Relaxed structures from a DFT study of Ge on Al's site in Y3Al5O12 (Ia-3d)

They can include metastable forms and reference structures, such as a clean host or a free molecule. Learned potentials proposed many of the starting structures, and made any amorphous part.

A periodic cell (Al19GeO48Y12, charge +1), relaxed in r2SCAN:
80
Lattice="6.0052 6.0052 -6.0052 6.0052 6.0052 6.0052 6.0052 -6.0052 -6.0052" pbc="T T T"
O 11.65 0.59 -10.226
Al 10.499 -0.015 -8.999
O 13.226 2.394 -8.636
O 9.384 1.215 -8.41
Al 12.008 2.997 -7.503
O 8.389 3.372 -7.227
O 7.792 -0.364 -6.614
O 6.597 -4.219 -6.369
O 11.405 1.785 -6.372
O 12.617 4.216 -6.376
Al 9.003 -1.496 -6.011
Al 6.007 0 -6.007
Y 9.01 1.503 -6.012
Al 9.02 4.493 -6.023
Y 14.961 4.484 -6.015
O 6.603 1.788 -5.64
O 10.223 -0.37 -5.403
O 7.792 5.644 -5.418
O 13.799 6.373 -5.411
O 8.4 -2.63 -4.794
O 14.405 2.626 -4.792
O 9.608 3.378 -4.792
Y 6.015 -2.95 -4.484
Al 6.023 2.992 -4.495
Y 12.006 3.002 -4.506
O 6.377 -0.604 -4.218
O 12.379 0.596 -4.219
O 11.648 5.398 -4.222
O 8.633 1.216 -3.615
O 15.384 4.785 -3.623
O 9.382 7.219 -3.613
O 4.792 2.404 -3.379
O 7.227 3.621 -3.374
O 13.226 8.398 -3.38
Y 10.489 -0.008 -3.058
Al 3.004 -3.003 -3.004
Y 4.505 0.006 -3.003
Al 7.503 0.004 -2.998
Al 3.004 3.003 -3.005
Al 9.009 3.003 -3.004
Y 7.527 6.014 -2.952
Al 10.517 6.002 -3.01
Y 13.515 6 -3.005
O 4.791 -2.392 -2.627
O 10.791 2.385 -2.635
O 13.226 3.602 -2.63
O 8.636 -1.213 -2.396
O 2.634 1.221 -2.385
O 9.386 4.791 -2.395
O 6.371 0.608 -1.786
O 5.639 5.408 -1.79
O 11.642 6.609 -1.791
Y 6.012 3.003 -1.503
Al 11.996 3.014 -1.514
Y 12.003 8.956 -1.522
O 8.41 2.628 -1.217
O 3.613 3.379 -1.218
O 9.618 8.635 -1.215
O 4.218 -0.367 -0.598
O 10.226 0.363 -0.591
O 7.796 6.375 -0.607
O 11.416 4.218 -0.369
Ge 0.001 0.001 -0.001
Al 6.007 0 -0.002
Y 3.056 1.522 0.005
Al 8.998 1.513 0.014
Y 9.01 4.503 0.004
Al 6.006 6.005 -0.002
Al 9.015 7.501 0.002
O 5.402 1.789 0.368
O 6.614 4.22 0.362
O 11.423 10.226 0.361
O 10.227 6.369 0.606
O 9.627 2.634 1.219
Al 6.011 3.008 1.494
O 8.635 4.791 2.402
O 4.793 3.611 2.628
Al 3.004 3.003 3.001
Al 7.519 6.021 2.99
O 6.368 5.415 4.218

A periodic cell (Al19GeO48Y12, charge -1), relaxed in r2SCAN:
80
Lattice="6.0052 6.0052 -6.0052 6.0052 6.0052 6.0052 6.0052 -6.0052 -6.0052" pbc="T T T"
O 11.646 0.779 -9.993
Al 9.013 2.993 -9.01
Al 10.502 0.012 -8.924
O 13.256 2.42 -8.623
O 9.337 1.208 -8.355
Al 12.013 2.989 -7.521
O 8.433 3.388 -7.205
O 7.785 -0.412 -6.611
O 6.806 -3.988 -6.375
O 11.409 1.766 -6.409
O 12.607 4.201 -6.376
Al 9.009 -1.525 -6.008
Al 6.011 -0.009 -6.007
Y 8.995 1.487 -6.006
Al 9.094 4.484 -5.986
Y 14.992 4.492 -6.046
Ge 6.011 5.994 -5.998
Al 12.014 5.996 -6.007
O 6.66 1.742 -5.64
O 10.221 -0.379 -5.413
O 13.763 6.364 -5.355
O 8.017 5.622 -5.221
O 8.443 -2.625 -4.765
O 14.413 2.629 -4.786
O 9.664 3.32 -4.788
Y 6.047 -2.986 -4.5
Al 5.99 2.91 -4.495
Y 12.014 2.973 -4.512
O 12.384 0.643 -4.257
O 6.381 -0.6 -4.213
O 11.612 5.391 -4.235
O 8.645 1.212 -3.609
O 15.414 4.798 -3.586
O 9.397 7.234 -3.576
O 7.207 3.575 -3.399
O 13.237 8.393 -3.372
O 4.793 2.341 -3.33
Y 4.515 -0.009 -2.986
Al 7.525 -0.007 -2.999
Y 10.509 -0.046 -3.025
Al 3.008 2.994 -3.005
Al 9.012 2.993 -3.003
Y 7.515 6.032 -2.976
Al 10.502 5.992 -3.009
Y 13.512 5.996 -3.025
Al 9.012 8.997 -3.005
O 13.232 3.648 -2.682
O 4.789 -2.407 -2.636
O 10.819 2.413 -2.609
O 8.625 -1.253 -2.435
O 2.612 1.189 -2.425
O 9.38 4.774 -2.398
O 6.412 0.595 -1.775
O 11.646 6.586 -1.798
O 5.64 5.347 -1.75
Y 6.011 3.014 -1.497
Al 12.038 3.078 -1.514
Y 11.982 8.975 -1.51
O 8.358 2.67 -1.219
O 3.612 3.359 -1.222
O 9.586 8.613 -1.242
O 9.99 0.361 -0.795
O 4.257 -0.376 -0.65
O 7.806 6.366 -0.593
O 11.365 4.247 -0.37
Y 3.03 1.498 0.034
Al 8.927 1.502 -0.024
Y 9.032 4.499 0.001
Al 6.01 5.997 0
Al 9.018 7.512 0.001
O 5.418 1.786 0.367
O 6.616 4.223 0.401
O 11.234 9.992 0.369
O 10.242 6.4 0.603
O 9.593 2.597 1.195
Al 6.013 2.997 1.512
O 8.69 4.779 2.347
O 4.768 3.56 2.613
Al 7.522 5.974 2.916
O 6.381 5.199 3.976

A periodic cell (Al19GeO48Y12, atomic moments summing to 0.9 μB), relaxed in r2SCAN:
80
Lattice="6.0052 6.0052 -6.0052 6.0052 6.0052 6.0052 6.0052 -6.0052 -6.0052" pbc="T T T"
O 11.647 0.679 -10.12
Al 10.503 -0.005 -8.961
Al 9.013 2.993 -9.01
O 13.242 2.4 -8.631
O 9.361 1.207 -8.381
Al 12.013 2.988 -7.512
O 8.416 3.376 -7.215
O 7.789 -0.393 -6.611
O 6.699 -4.12 -6.374
O 11.41 1.77 -6.391
O 12.616 4.204 -6.377
Al 9.008 -1.516 -6.009
Al 6.01 -0.009 -6.007
Y 9.004 1.489 -6.01
Al 9.062 4.484 -6.002
Y 14.985 4.483 -6.024
Ge 6.01 5.996 -6.006
Al 12.015 5.996 -6.007
O 6.636 1.759 -5.64
O 10.223 -0.38 -5.407
O 13.783 6.364 -5.381
O 7.901 5.628 -5.319
O 8.421 -2.634 -4.78
O 14.413 2.622 -4.789
O 9.641 3.342 -4.79
Y 6.027 -2.98 -4.492
Al 6.005 2.945 -4.495
Y 12.011 2.983 -4.511
O 6.381 -0.609 -4.215
O 12.383 0.617 -4.239
O 11.631 5.392 -4.229
O 8.64 1.209 -3.61
O 15.4 4.788 -3.601
O 9.39 7.222 -3.597
O 4.794 2.364 -3.353
O 7.217 3.591 -3.387
O 13.233 8.394 -3.376
Y 4.514 -0.006 -2.994
Al 7.516 -0.008 -2.999
Y 10.502 -0.026 -3.036
Al 3.007 2.993 -3.005
Al 9.012 2.993 -3.004
Y 7.522 6.013 -2.972
Al 10.51 5.993 -3.009
Y 13.513 5.993 -3.015
Al 9.013 8.998 -3.004
O 13.231 3.623 -2.657
O 4.792 -2.406 -2.632
O 10.807 2.397 -2.622
O 8.635 -1.236 -2.412
O 2.625 1.199 -2.408
O 9.384 4.778 -2.398
O 6.395 0.595 -1.78
O 5.641 5.37 -1.769
O 11.645 6.595 -1.794
Y 6.013 3.003 -1.499
Al 12.02 3.043 -1.514
Y 11.998 8.968 -1.514
O 8.383 2.646 -1.218
O 3.612 3.364 -1.22
O 9.605 8.62 -1.229
O 10.122 0.359 -0.69
O 4.241 -0.376 -0.627
O 7.802 6.367 -0.602
O 11.389 4.228 -0.369
Y 3.039 1.504 0.015
Al 8.963 1.503 -0.007
Y 9.022 4.499 0.002
Al 6.01 5.996 -0.002
Al 9.018 7.502 0
O 5.41 1.783 0.369
O 6.615 4.217 0.383
O 11.328 10.11 0.366
O 10.236 6.38 0.603
O 9.61 2.611 1.206
Al 6.012 2.998 1.504
O 8.665 4.78 2.372
O 4.783 3.585 2.623
Al 7.521 5.991 2.952
O 6.377 5.307 4.11

A periodic cell (Al19GeO48Y12, charge +1), relaxed in r2SCAN:
80
Lattice="6.0052 6.0052 -6.0052 6.0052 6.0052 6.0052 6.0052 -6.0052 -6.0052" pbc="T T T"
O 11.639 0.611 -10.218
Al 10.509 0 -9.008
Al 9.013 2.999 -9
O 13.238 2.399 -8.638
O 9.38 1.21 -8.396
Al 12.013 3.006 -7.507
O 8.405 3.377 -7.218
O 7.782 -0.369 -6.609
O 6.608 -4.214 -6.382
O 11.413 1.777 -6.386
O 12.603 4.223 -6.363
Al 9.007 -1.501 -6.002
Al 6.01 -0.017 -5.962
Y 9.011 1.503 -6.009
Al 9.009 4.509 -6.003
Y 15.015 4.503 -6.002
O 6.597 1.782 -5.651
O 10.222 -0.369 -5.402
O 7.795 5.644 -5.392
O 13.788 6.375 -5.403
O 8.417 -2.646 -4.785
O 14.411 2.627 -4.795
O 9.62 3.381 -4.785
Y 6.004 -3.008 -4.504
Al 6.006 2.998 -4.505
Y 12.033 2.951 -4.514
O 6.378 -0.618 -4.208
O 12.384 0.6 -4.223
O 11.641 5.393 -4.228
O 8.637 1.206 -3.621
O 15.385 4.795 -3.615
O 9.377 7.228 -3.616
O 4.792 2.398 -3.372
O 7.23 3.604 -3.373
O 13.224 8.392 -3.364
Al 9.004 -2.957 -2.987
Y 4.502 -0.001 -3.003
Al 7.507 0.001 -3.003
Y 10.512 0.001 -3.004
Al 9.005 2.962 -3.02
Y 7.458 6.005 -3.005
Ge 10.511 6.005 -3.004
Y 13.56 6.006 -3.004
O 4.793 -2.399 -2.633
O 10.798 2.399 -2.644
O 13.223 3.619 -2.644
O 8.638 -1.203 -2.386
O 2.63 1.22 -2.404
O 9.377 4.782 -2.392
O 6.378 0.617 -1.798
O 5.633 5.392 -1.793
O 11.642 6.618 -1.78
Y 6.003 3.005 -1.5
Al 12.01 3.007 -1.508
Y 12.032 9.059 -1.496
O 8.416 2.647 -1.222
O 3.6 3.383 -1.226
O 9.619 8.629 -1.223
O 4.216 -0.36 -0.605
O 10.222 0.369 -0.605
O 7.796 6.364 -0.618
O 11.4 4.224 -0.378
Y 2.981 1.509 -0.052
Al 6.01 0.016 -0.043
Al 12.007 0.009 0.002
Al 9.007 1.502 -0.005
Al 6.002 5.996 -0.004
Al 9.009 7.501 -0.005
Y 8.987 4.496 0.051
O 5.394 1.781 0.378
O 6.608 4.214 0.374
O 11.413 10.232 0.378
O 10.221 6.366 0.603
O 9.607 2.623 1.224
Al 6.006 2.998 1.506
O 8.635 4.785 2.402
O 4.793 3.607 2.641
Al 7.507 6.005 3.002
Al 9.012 9.011 2.993
O 6.378 5.405 4.221

A periodic cell (Al19GeO48Y12, charge -1), relaxed in r2SCAN:
80
Lattice="6.0052 6.0052 -6.0052 6.0052 6.0052 6.0052 6.0052 -6.0052 -6.0052" pbc="T T T"
O 11.623 0.598 -10.239
Al 9 -3.006 -8.991
Al 10.514 0.001 -9.006
O 13.227 2.384 -8.657
O 9.399 1.228 -8.406
Al 12.017 2.983 -7.518
O 8.423 3.36 -7.207
O 7.828 -0.385 -6.575
O 12.679 4.196 -6.451
O 6.603 -4.2 -6.381
O 11.372 1.817 -6.354
Al 9.037 -1.511 -5.988
Al 6.032 0.007 -6.004
Al 12.004 0.028 -5.982
Y 8.997 1.5 -5.976
Al 9.013 4.505 -5.993
Y 15.032 4.498 -6.012
O 6.621 1.774 -5.604
O 10.236 -0.365 -5.377
O 7.79 5.639 -5.416
O 13.884 6.363 -5.438
O 8.435 -2.655 -4.782
O 14.417 2.652 -4.779
O 9.583 3.403 -4.739
Y 6.013 -2.994 -4.525
Al 5.942 2.968 -4.521
Y 12.003 3.063 -4.498
O 11.901 5.385 -4.385
O 6.381 -0.623 -4.22
O 12.374 0.625 -4.187
O 8.645 1.19 -3.615
O 15.403 4.781 -3.589
O 9.393 7.163 -3.605
O 4.753 2.369 -3.367
O 7.148 3.524 -3.417
O 13.271 8.429 -3.41
Al 3.025 -2.998 -3.003
Y 4.501 -0.001 -3.013
Al 7.519 -0.027 -3.012
Y 10.524 0.007 -2.987
Al 8.914 2.965 -2.956
Y 7.49 6.03 -2.995
Y 13.545 6.032 -3.032
Al 9.035 8.975 -2.998
Ge 10.583 5.706 -2.91
O 4.803 -2.405 -2.644
O 10.751 2.418 -2.612
O 13.235 3.595 -2.619
O 8.665 -1.229 -2.414
O 2.638 1.212 -2.378
O 8.87 4.656 -2.138
O 6.373 0.585 -1.825
O 5.624 5.426 -1.769
O 11.832 6.753 -1.75
Y 6.027 3.034 -1.518
Al 11.989 3.03 -1.509
Y 12.043 9.003 -1.511
O 8.333 2.501 -1.188
O 3.622 3.364 -1.201
O 9.615 8.624 -1.218
O 4.238 -0.389 -0.607
O 10.268 0.355 -0.625
O 7.74 6.447 -0.533
O 11.404 4.243 -0.369
Al 6.081 0.005 -0.07
Al 0.014 -0.003 -0.007
Y 3.044 1.481 0.022
Al 9.073 1.486 0.002
Y 8.938 4.494 0.024
Al 9.005 7.516 0.014
O 5.435 1.785 0.336
O 6.594 4.233 0.381
O 11.394 10.205 0.353
O 10.222 6.374 0.589
O 9.649 2.639 1.208
Al 6.016 2.985 1.491
O 8.641 4.797 2.424
O 4.808 3.581 2.632
Al 7.511 6.017 3.016
O 6.391 5.397 4.221

A periodic cell (Al19GeO48Y12, atomic moments summing to 0.8 μB), relaxed in r2SCAN:
80
Lattice="6.0052 6.0052 -6.0052 6.0052 6.0052 6.0052 6.0052 -6.0052 -6.0052" pbc="T T T"
O 11.633 0.601 -10.23
Al 10.518 -0.004 -9.005
Al 9.022 3.001 -9.006
O 13.232 2.386 -8.649
O 9.392 1.215 -8.404
Al 12.016 2.989 -7.516
O 8.418 3.365 -7.212
O 7.811 -0.379 -6.592
O 6.608 -4.214 -6.376
O 11.395 1.796 -6.365
O 12.643 4.204 -6.411
Al 9.024 -1.509 -5.991
Al 6.024 -0.004 -5.985
Al 12.008 0.007 -5.992
Y 9.005 1.498 -5.995
Al 9.013 4.502 -5.994
Y 15.023 4.496 -6.004
Al 6.013 6.001 -6.007
O 6.614 1.78 -5.618
O 10.231 -0.37 -5.386
O 7.793 5.635 -5.399
O 13.835 6.364 -5.42
O 8.429 -2.653 -4.781
O 14.419 2.636 -4.782
O 9.605 3.387 -4.759
Y 6.012 -3.003 -4.515
Al 5.98 2.985 -4.504
Y 12.032 3.007 -4.501
O 11.787 5.381 -4.309
O 6.38 -0.621 -4.216
O 12.38 0.611 -4.201
O 8.644 1.195 -3.612
O 15.396 4.785 -3.597
O 9.389 7.184 -3.6
O 4.775 2.38 -3.366
O 7.189 3.569 -3.381
O 13.251 8.407 -3.386
Y 4.502 -0.007 -3.008
Al 7.515 -0.018 -3.007
Y 10.519 -0.002 -2.992
Al 3.003 2.998 -2.993
Al 8.962 2.96 -2.987
Ge 10.54 5.854 -2.955
Y 7.468 6.014 -2.994
Y 13.547 6.011 -3.01
Al 9.023 9.005 -2.991
O 4.799 -2.405 -2.641
O 10.781 2.413 -2.628
O 13.237 3.6 -2.623
O 8.652 -1.226 -2.402
O 2.639 1.209 -2.387
O 9.132 4.721 -2.262
O 6.376 0.597 -1.81
O 5.632 5.404 -1.777
O 11.735 6.695 -1.763
Y 6.01 3.009 -1.505
Al 12.007 3.013 -1.503
Y 12.043 9.022 -1.499
O 8.374 2.578 -1.2
O 3.616 3.366 -1.206
O 9.618 8.624 -1.216
O 4.229 -0.379 -0.603
O 10.245 0.358 -0.614
O 7.768 6.401 -0.573
O 11.406 4.233 -0.375
Al 6.045 0.002 -0.053
Y 3.009 1.489 -0.009
Al 9.038 1.488 0
Y 8.966 4.493 0.03
Al 9.008 7.505 0.008
O 5.416 1.777 0.36
O 6.604 4.219 0.375
O 11.404 10.213 0.368
O 10.224 6.365 0.596
O 9.631 2.63 1.213
Al 6.015 2.988 1.499
O 8.64 4.788 2.411
O 4.804 3.59 2.639
Al 7.513 6.007 3.01
O 6.386 5.396 4.22

A periodic cell (Al19GeO48Y12, charge -1), relaxed in r2SCAN:
80
Lattice="6.0052 6.0052 -6.0052 6.0052 6.0052 6.0052 6.0052 -6.0052 -6.0052" pbc="T T T"
O 11.621 0.591 -10.238
Al 10.511 0.002 -9.007
O 13.169 2.424 -8.65
O 9.403 1.235 -8.414
Al 11.971 3 -7.521
O 8.419 3.372 -7.211
O 7.832 -0.358 -6.593
O 12.674 4.199 -6.476
O 6.6 -4.215 -6.369
O 11.371 1.809 -6.363
Al 9.034 -1.488 -6.008
Al 6.031 0.015 -6.003
Al 12.002 0.016 -5.994
Y 9 1.513 -5.987
Al 9.014 4.508 -5.987
Y 15.011 4.507 -6.01
Al 6.011 5.993 -6.011
O 6.626 1.792 -5.593
O 10.237 -0.356 -5.384
O 7.771 5.615 -5.422
O 13.876 6.385 -5.449
O 8.366 -2.564 -4.804
O 14.427 2.64 -4.784
O 9.595 3.394 -4.75
Y 6.006 -2.986 -4.517
Al 5.963 2.991 -4.505
Y 12.055 3.017 -4.509
O 12.013 5.236 -4.349
O 6.363 -0.595 -4.219
O 12.38 0.606 -4.203
O 9.152 7.322 -3.704
O 8.644 1.211 -3.61
O 15.407 4.774 -3.588
O 4.767 2.375 -3.363
O 7.162 3.568 -3.381
O 13.254 8.43 -3.396
Ge 10.501 5.905 -3.074
Al 8.962 -2.972 -3.016
Y 4.494 -0.001 -3.003
Al 7.506 0.002 -3.014
Y 10.517 0.008 -2.999
Al 3.007 2.995 -2.983
Al 8.951 2.988 -2.975
Y 7.475 6.02 -2.99
Y 13.549 6.007 -3
O 4.767 -2.377 -2.645
O 10.783 2.433 -2.628
O 13.263 3.569 -2.588
O 8.649 -1.198 -2.41
O 2.637 1.204 -2.385
O 9.053 4.701 -2.205
O 6.368 0.602 -1.81
O 5.615 5.418 -1.769
O 11.819 6.718 -1.74
Y 6.017 2.995 -1.498
Al 12.009 3.012 -1.498
Y 12.024 8.992 -1.506
O 8.362 2.554 -1.203
O 3.639 3.362 -1.192
O 9.591 8.632 -1.24
O 4.241 -0.378 -0.573
O 10.261 0.362 -0.63
O 7.748 6.425 -0.562
O 11.414 4.246 -0.388
Al 6.084 -0.022 -0.04
Y 2.991 1.504 0.029
Al 9.067 1.5 -0.011
Y 8.962 4.506 0.002
Al 9.004 7.515 -0.007
O 5.43 1.751 0.386
O 6.59 4.218 0.37
O 11.382 10.206 0.357
O 10.221 6.38 0.583
O 9.642 2.648 1.2
Al 6.007 2.99 1.5
O 8.633 4.796 2.404
O 4.783 3.59 2.624
Al 9.01 3.011 2.996
Al 7.508 6.007 3.009
O 6.38 5.395 4.212

A periodic cell (Al39GeO96Y24, charge +1), relaxed in r2SCAN:
160
Lattice="0 0 -12.0104 0 12.0104 0 12.0104 0 0" pbc="T T T"
Al 3.009 4.502 -12.007
Al 2.998 10.509 -12.006
O 5.396 1.778 -11.635
O 6.611 4.213 -11.639
O 0.61 7.791 -11.635
O 11.41 10.224 -11.636
O 7.781 0.361 -11.402
O 4.222 5.635 -11.401
O 10.226 6.372 -11.402
O 1.789 11.648 -11.392
O 9.608 2.628 -10.794
O 2.415 3.355 -10.792
O 8.406 8.635 -10.796
O 3.612 9.383 -10.786
Al 6.01 2.998 -10.51
Y 12.005 3.012 -10.515
Al 0.006 9.008 -10.506
Y 6.029 8.952 -10.515
O 11.638 0.607 -10.221
O 0.373 5.393 -10.222
O 6.378 6.608 -10.223
O 5.635 11.393 -10.224
O 3.373 1.216 -9.625
O 8.64 4.787 -9.611
O 2.636 7.212 -9.616
O 9.381 10.797 -9.616
O 7.218 2.384 -9.371
O 4.794 3.603 -9.372
O 10.8 8.408 -9.374
O 1.227 9.617 -9.37
Y 1.448 0 -9.008
Ge 4.504 0 -9.008
Y 7.559 -0.001 -9.009
Al 10.509 0 -9.008
Al 2.998 3.045 -8.994
Al 9.013 3.006 -9.009
Al 1.498 6.005 -9.008
Y 4.508 6.006 -9.008
Al 7.514 6.005 -9.008
Y 10.511 6.006 -9.008
Al 2.998 8.965 -9.022
Al 9.013 9.004 -9.007
O 1.227 2.393 -8.646
O 10.8 3.603 -8.641
O 4.794 8.408 -8.644
O 7.219 9.626 -8.646
O 9.381 1.213 -8.401
O 2.636 4.798 -8.399
O 8.64 7.223 -8.404
O 3.373 10.794 -8.391
O 5.635 0.617 -7.792
O 6.378 5.402 -7.793
O 0.373 6.618 -7.795
O 11.638 11.402 -7.795
Al 0.007 3.002 -7.51
Y 6.029 3.058 -7.502
Al 6.01 9.012 -7.506
Y 12.005 8.998 -7.501
O 3.612 2.627 -7.23
O 8.406 3.374 -7.22
O 2.415 8.656 -7.224
O 9.608 9.383 -7.222
O 1.789 0.362 -6.624
O 10.227 5.639 -6.614
O 4.222 6.376 -6.615
O 7.782 11.648 -6.615
O 11.41 1.786 -6.38
O 0.61 4.219 -6.381
O 6.611 7.797 -6.377
O 5.396 10.232 -6.381
Al 12.005 0.001 -6.002
Al 2.998 1.502 -6.01
Y 9.013 1.507 -5.996
Y 3 4.508 -5.994
Al 9.014 4.509 -6.005
Al 0.001 6.006 -6.006
Al 6.007 6.014 -5.999
Al 3.009 7.508 -6.009
Y 9.011 7.509 -5.999
Al 9.001 10.512 -6.005
Al 6.009 11.996 -5.963
Y 2.979 10.504 -5.949
O 6.593 1.784 -5.654
O 5.401 4.225 -5.631
O 11.405 7.794 -5.635
O 0.602 10.223 -5.633
O 4.213 0.365 -5.405
O 7.794 5.639 -5.403
O 1.79 6.38 -5.407
O 10.219 11.644 -5.405
O 2.397 2.631 -4.795
O 9.613 3.373 -4.792
O 3.607 8.634 -4.783
O 8.398 9.383 -4.789
Al 5.999 2.998 -4.506
Y 12.007 3.008 -4.507
Y 6.008 8.997 -4.5
Al 12.005 9.007 -4.498
O 0.368 0.604 -4.221
O 11.642 5.402 -4.22
O 5.637 6.615 -4.215
O 6.372 11.402 -4.21
O 8.635 1.213 -3.615
O 3.371 4.792 -3.613
O 9.376 7.222 -3.606
O 2.63 10.795 -3.606
O 4.786 2.393 -3.373
O 7.218 3.601 -3.378
O 1.213 8.405 -3.369
O 10.791 9.616 -3.369
Al 1.494 0 -3.003
Y 4.5 0 -3.002
Al 7.509 0 -3.003
Y 10.507 0 -3.003
Al 3.001 3.009 -3.012
Al 9.007 3.002 -3.004
Y 1.499 6.005 -3.003
Al 4.504 6.005 -3.003
Y 7.509 6.005 -3.003
Al 10.509 6.005 -3.003
Al 3.001 9.001 -2.994
Al 9.007 9.008 -3.002
O 10.792 2.394 -2.637
O 1.214 3.605 -2.637
O 7.218 8.409 -2.628
O 4.786 9.617 -2.632
O 2.63 1.215 -2.4
O 9.376 4.788 -2.4
O 3.371 7.218 -2.393
O 8.635 10.797 -2.39
O 6.372 0.609 -1.796
O 5.637 5.395 -1.79
O 11.642 6.608 -1.786
O 0.368 11.407 -1.785
Y 6.008 3.014 -1.505
Al 12.005 3.004 -1.507
Al 5.999 9.012 -1.5
Y 12.007 9.002 -1.499
O 8.398 2.627 -1.217
O 3.607 3.377 -1.223
O 9.613 8.636 -1.214
O 2.397 9.379 -1.211
O 10.219 0.367 -0.6
O 1.79 5.63 -0.599
O 7.794 6.371 -0.604
O 4.214 11.646 -0.6
O 0.602 1.788 -0.373
O 11.405 4.216 -0.371
O 5.401 7.785 -0.374
O 6.593 10.226 -0.352
Y 2.979 1.507 -0.056
Al 6.009 0.014 -0.043
Al 9.001 1.498 0
Y 9.011 4.501 -0.006
Al 0.001 6.004 0
Al 6.007 5.996 -0.006
Y 3 7.503 -0.012
Al 9.013 7.5 -0.001
Y 9.013 10.503 -0.01
Al 12.005 12.009 -0.004

A periodic cell (Al39GeO96Y24, charge -1), relaxed in r2SCAN:
160
Lattice="0 0 -12.0104 0 12.0104 0 12.0104 0 0" pbc="T T T"
Y 3.042 1.492 -11.986
Al 3.013 4.505 -12.002
Al 6.004 6.027 -12.004
Y 2.992 7.513 -11.992
Al 3.013 10.514 -12.003
O 5.426 1.806 -11.672
O 0.577 7.771 -11.681
O 11.384 10.213 -11.668
O 6.615 4.238 -11.645
O 7.875 0.417 -11.502
O 4.223 5.645 -11.405
O 10.217 6.384 -11.425
O 1.79 11.644 -11.418
O 9.653 2.663 -10.818
O 2.42 3.368 -10.784
O 8.392 8.655 -10.808
O 3.591 9.401 -10.757
Al 11.934 8.957 -10.552
Y 0.015 3.009 -10.514
Al 6.018 3.008 -10.519
Y 5.989 9.076 -10.515
O 5.895 11.426 -10.386
O 11.629 0.605 -10.246
O 0.365 5.395 -10.234
O 6.368 6.625 -10.222
O 3.389 1.18 -9.612
O 8.642 4.807 -9.621
O 2.622 7.185 -9.636
O 9.384 10.797 -9.62
O 7.262 2.432 -9.416
O 4.806 3.606 -9.379
O 10.744 8.371 -9.391
O 1.136 9.487 -9.448
Y 1.494 0.022 -8.995
Al 10.518 0 -9.02
Y 7.547 0.052 -9.039
Al 3.03 2.983 -8.996
Al 9.026 3.019 -9.025
Al 1.496 5.979 -9.005
Y 4.503 6.017 -9
Al 7.501 6.017 -9.014
Y 10.504 6.013 -9.013
Al 2.896 8.952 -8.963
Al 8.988 9.01 -9.011
Ge 4.578 11.739 -8.924
O 1.22 2.405 -8.637
O 10.805 3.617 -8.643
O 4.74 8.41 -8.624
O 7.216 9.605 -8.638
O 9.408 1.237 -8.423
O 2.644 4.781 -8.396
O 8.628 7.221 -8.394
O 2.841 10.622 -8.145
O 5.818 0.756 -7.756
O 6.377 5.417 -7.794
O 0.35 6.567 -7.8
O 11.632 11.417 -7.79
Y 6.034 3.008 -7.507
Al 12.009 2.999 -7.507
Y 0.02 9.021 -7.534
Al 5.972 9.038 -7.521
O 3.619 2.628 -7.214
O 8.413 3.378 -7.229
O 2.304 8.463 -7.188
O 9.62 9.378 -7.227
O 10.218 5.637 -6.611
O 4.22 6.352 -6.591
O 7.824 11.64 -6.594
O 1.749 0.434 -6.544
O 11.384 1.799 -6.369
O 0.608 4.206 -6.375
O 6.587 7.81 -6.386
O 5.395 10.252 -6.373
Al 0.001 0.015 -6
Al 6.037 0.023 -6
Al 3.013 1.502 -5.992
Y 9.012 1.504 -6.008
Y 3.015 4.486 -6.005
Al 9.004 4.511 -6.009
Al 0 5.995 -6.009
Al 6.003 6.014 -6.008
Al 2.995 7.457 -5.963
Y 9.006 7.513 -6.023
Y 2.936 10.485 -5.99
Al 9.031 10.509 -6.006
O 6.651 1.803 -5.583
O 5.411 4.22 -5.634
O 11.415 7.782 -5.646
O 0.591 10.227 -5.633
O 4.229 0.369 -5.406
O 7.789 5.647 -5.409
O 1.786 6.321 -5.359
O 10.236 11.646 -5.391
O 2.418 2.644 -4.776
O 9.609 3.386 -4.791
O 3.607 8.619 -4.782
O 8.414 9.375 -4.8
Y 0.011 3.005 -4.507
Al 6.016 3.02 -4.493
Al 0.001 8.998 -4.516
Y 6.003 9.019 -4.525
O 0.371 0.62 -4.199
O 11.637 5.388 -4.222
O 5.637 6.614 -4.218
O 6.388 11.403 -4.221
O 8.662 1.229 -3.605
O 3.389 4.793 -3.595
O 9.383 7.224 -3.624
O 2.635 10.795 -3.58
O 4.799 2.412 -3.367
O 7.227 3.635 -3.365
O 1.222 8.402 -3.382
O 10.802 9.607 -3.382
Al 1.512 0.009 -2.994
Y 4.511 0.004 -3.017
Al 7.526 0.01 -3.024
Y 10.526 0.006 -3.006
Al 3.016 3.008 -2.994
Al 9.018 3.023 -3.01
Y 1.507 5.995 -3.004
Al 4.508 6.017 -2.998
Y 7.509 6.021 -3.011
Al 10.511 6.01 -3.017
Al 3.01 9.006 -2.995
Al 9.013 9.01 -3.017
O 7.224 8.393 -2.659
O 10.807 2.42 -2.638
O 1.229 3.614 -2.635
O 4.794 9.61 -2.648
O 2.648 1.221 -2.397
O 9.377 4.81 -2.401
O 3.369 7.221 -2.39
O 8.657 10.803 -2.424
O 6.39 0.635 -1.828
O 5.641 5.42 -1.784
O 11.648 6.604 -1.807
O 0.386 11.394 -1.791
Al 0.017 3.008 -1.505
Y 6.012 3.028 -1.503
Y 0.007 9.009 -1.521
Al 6.014 9.001 -1.524
O 8.429 2.667 -1.232
O 3.617 3.376 -1.207
O 9.611 8.64 -1.232
O 2.409 9.371 -1.203
O 10.273 0.386 -0.647
O 1.795 5.63 -0.601
O 7.786 6.393 -0.61
O 4.241 11.635 -0.611
O 6.661 10.224 -0.453
O 0.627 1.797 -0.374
O 11.413 4.223 -0.382
O 5.391 7.817 -0.366
Al 6.08 0.028 -0.076
Al 9.082 1.538 -0.045
Y 9.006 4.525 -0.005
Al 12.008 5.998 -0.017
Al 9 7.524 -0.008
Y 9.012 10.53 -0.017
Al 0.019 12.009 -0.009
